Relaxed structures: Ga3AlPSb3

Biaxial strain was applied to Ga3AlPSb3 in the (0001) plane. Positive strain is tensile. Indices refer to the conventional cell of the ordered crystal (R3m). The atoms and the rest of the lattice relaxed, so that the only stress is the imposed one.

Ga3AlPSb3 (R3m), relaxed in r2SCAN (VASP):
{"group": "R3m", "cell": {"a": 4.236, "c": 41.408}, "sites": [["Al", "3a", 0, 0, 0.4947], ["Ga", "3a", 0, 0, 0.0015], ["Ga", "3a", 0, 0, 0.2485], ["Ga", "3a", 0, 0, 0.7548], ["P", "3a", 0, 0, 0.4376], ["Sb", "3a", 0, 0, 0.1847], ["Sb", "3a", 0, 0, 0.6906], ["Sb", "3a", 0, 0, 0.9376]]}

Ga3AlPSb3 (R3m), relaxed in PBEsol (VASP):
{"group": "R3m", "cell": {"a": 4.222, "c": 41.302}, "sites": [["Al", "3a", 0, 0, 0.5054], ["Ga", "3a", 0, 0, 0.2451], ["Ga", "3a", 0, 0, 0.7515], ["Ga", "3a", 0, 0, 0.9984], ["P", "3a", 0, 0, 0.5627], ["Sb", "3a", 0, 0, 0.0622], ["Sb", "3a", 0, 0, 0.3093], ["Sb", "3a", 0, 0, 0.8153]]}

Ga3AlPSb3 (R3m), -0.5% biaxial strain in the (0001) plane, relaxed in r2SCAN (VASP):
{"group": "R3m", "cell": {"a": 4.215, "c": 41.51}, "sites": [["Al", "3a", 0, 0, 0.4946], ["Ga", "3a", 0, 0, 0.0014], ["Ga", "3a", 0, 0, 0.2484], ["Ga", "3a", 0, 0, 0.7547], ["P", "3a", 0, 0, 0.4377], ["Sb", "3a", 0, 0, 0.1848], ["Sb", "3a", 0, 0, 0.6907], ["Sb", "3a", 0, 0, 0.9377]]}

Ga3AlPSb3 (R3m), -0.5% biaxial strain in the (0001) plane, relaxed in PBEsol (VASP):
{"group": "R3m", "cell": {"a": 4.201, "c": 41.409}, "sites": [["Al", "3a", 0, 0, 0.4945], ["Ga", "3a", 0, 0, 0.0015], ["Ga", "3a", 0, 0, 0.2484], ["Ga", "3a", 0, 0, 0.7548], ["P", "3a", 0, 0, 0.4373], ["Sb", "3a", 0, 0, 0.1849], ["Sb", "3a", 0, 0, 0.6908], ["Sb", "3a", 0, 0, 0.9379]]}

Ga3AlPSb3 (R3m), +0.5% biaxial strain in the (0001) plane, relaxed in r2SCAN (VASP):
{"group": "R3m", "cell": {"a": 4.257, "c": 41.308}, "sites": [["Al", "3a", 0, 0, 0.4949], ["Ga", "3a", 0, 0, 0.0016], ["Ga", "3a", 0, 0, 0.2486], ["Ga", "3a", 0, 0, 0.7548], ["P", "3a", 0, 0, 0.4376], ["Sb", "3a", 0, 0, 0.1845], ["Sb", "3a", 0, 0, 0.6905], ["Sb", "3a", 0, 0, 0.9376]]}

Ga3AlPSb3 (R3m), +0.5% biaxial strain in the (0001) plane, relaxed in PBEsol (VASP):
{"group": "R3m", "cell": {"a": 4.243, "c": 41.196}, "sites": [["Al", "3a", 0, 0, 0.4947], ["Ga", "3a", 0, 0, 0.0017], ["Ga", "3a", 0, 0, 0.2486], ["Ga", "3a", 0, 0, 0.755], ["P", "3a", 0, 0, 0.4373], ["Sb", "3a", 0, 0, 0.1846], ["Sb", "3a", 0, 0, 0.6906], ["Sb", "3a", 0, 0, 0.9376]]}

Ga3AlPSb3 (R3m), +1% biaxial strain in the (0001) plane, relaxed in r2SCAN (VASP):
{"group": "R3m", "cell": {"a": 4.278, "c": 41.212}, "sites": [["Al", "3a", 0, 0, 0.495], ["Ga", "3a", 0, 0, 0.0017], ["Ga", "3a", 0, 0, 0.2487], ["Ga", "3a", 0, 0, 0.7548], ["P", "3a", 0, 0, 0.4376], ["Sb", "3a", 0, 0, 0.1844], ["Sb", "3a", 0, 0, 0.6904], ["Sb", "3a", 0, 0, 0.9375]]}

Ga3AlPSb3 (R3m), +1% biaxial strain in the (0001) plane, relaxed in PBEsol (VASP):
{"group": "R3m", "cell": {"a": 4.264, "c": 41.092}, "sites": [["Al", "3a", 0, 0, 0.5052], ["Ga", "3a", 0, 0, 0.245], ["Ga", "3a", 0, 0, 0.7513], ["Ga", "3a", 0, 0, 0.9982], ["P", "3a", 0, 0, 0.5628], ["Sb", "3a", 0, 0, 0.0625], ["Sb", "3a", 0, 0, 0.3095], ["Sb", "3a", 0, 0, 0.8155]]}

Ga3AlPSb3 (R3m), +1% biaxial strain in the (0001) plane, other dimensions held, relaxed in r2SCAN (VASP):
{"group": "R3m", "cell": {"a": 4.278, "c": 41.409}, "sites": [["Al", "3a", 0, 0, 0.4949], ["Ga", "3a", 0, 0, 0.0016], ["Ga", "3a", 0, 0, 0.2486], ["Ga", "3a", 0, 0, 0.7548], ["P", "3a", 0, 0, 0.4377], ["Sb", "3a", 0, 0, 0.1845], ["Sb", "3a", 0, 0, 0.6904], ["Sb", "3a", 0, 0, 0.9375]]}

Ga3AlPSb3 (R3m), +1% biaxial strain in the (0001) plane, other dimensions held, relaxed in PBEsol (VASP):
{"group": "R3m", "cell": {"a": 4.264, "c": 41.302}, "sites": [["Al", "3a", 0, 0, 0.5053], ["Ga", "3a", 0, 0, 0.245], ["Ga", "3a", 0, 0, 0.7514], ["Ga", "3a", 0, 0, 0.9983], ["P", "3a", 0, 0, 0.5627], ["Sb", "3a", 0, 0, 0.0624], ["Sb", "3a", 0, 0, 0.3095], ["Sb", "3a", 0, 0, 0.8154]]}
